Relaxed structures: GeSiO4

Films of GeSiO4 with (001) faces were cut to different thicknesses. Each has the bulk's composition, and bare surfaces. The in-plane lattice was held at the bulk's, and all atoms relaxed.

The (001) surface of GeSiO4 (P-421m), 5.6 Å film, relaxed in PBEsol (GPAW):
12
Lattice="4.3189 0 0 0 4.3189 0 0 0 17.1409" pbc="T T F"
O 1.13 1.029 5.683
O 3.189 3.29 5.683
Si 2.159 0 6.524
Ge 0 2.159 6.536
O 3.184 1.025 7.375
O 1.135 3.294 7.375
O 1.025 1.135 9.766
O 3.294 3.184 9.766
Ge 2.159 0 10.605
Si 0 2.159 10.617
O 3.29 1.13 11.458
O 1.029 3.189 11.458

The (001) surface of GeSiO4 (P-421m), 11.2 Å film, relaxed in PBEsol (GPAW):
24
Lattice="4.3189 0 0 0 4.3189 0 0 0 22.7216" pbc="T T F"
O 1.268 0.891 6.367
O 3.051 3.428 6.367
Ge 0 2.159 6.675
Si 2.159 0 7.733
O 3.428 1.268 7.969
O 0.891 3.051 7.969
O 1.293 0.866 9.166
O 3.025 3.453 9.166
Si 0 2.159 9.313
Ge 2.159 0 10.581
O 3.5 1.34 10.626
O 0.819 2.979 10.626
O 1.34 0.819 12.096
Ge 0 2.159 12.141
O 2.979 3.5 12.096
Si 2.159 0 13.409
O 3.453 1.293 13.555
O 0.866 3.025 13.555
O 1.268 0.891 14.753
O 3.051 3.428 14.753
Si 0 2.159 14.989
Ge 2.159 0 16.047
O 3.428 1.268 16.355
O 0.891 3.051 16.355

The (001) surface of GeSiO4 (P-421m), 16.7 Å film, relaxed in PBEsol (GPAW):
36
Lattice="4.3189 0 0 0 4.3189 0 0 0 28.3023" pbc="T T F"
O 1.269 0.891 6.359
O 3.05 3.428 6.359
Ge 0 2.159 6.66
Si 2.159 0 7.732
O 3.429 1.269 7.957
O 0.89 3.05 7.957
O 1.295 0.864 9.162
O 3.024 3.455 9.162
Si 0 2.159 9.292
Ge 2.159 0 10.591
O 3.499 1.339 10.606
O 0.82 2.979 10.606
O 1.342 0.817 12.104
Ge 0 2.159 12.096
O 2.977 3.502 12.104
Si 2.159 0 13.459
O 3.462 1.303 13.523
O 0.857 3.016 13.523
O 1.303 0.857 14.779
Si 0 2.159 14.843
O 3.016 3.462 14.779
Ge 2.159 0 16.206
O 3.502 1.342 16.198
O 0.817 2.977 16.198
O 1.339 0.82 17.696
Ge 0 2.159 17.712
O 2.979 3.499 17.696
Si 2.159 0 19.01
O 3.455 1.295 19.14
O 0.864 3.024 19.14
O 1.269 0.89 20.345
O 3.05 3.429 20.345
Si 0 2.159 20.57
Ge 2.159 0 21.643
O 3.428 1.269 21.943
O 0.891 3.05 21.943
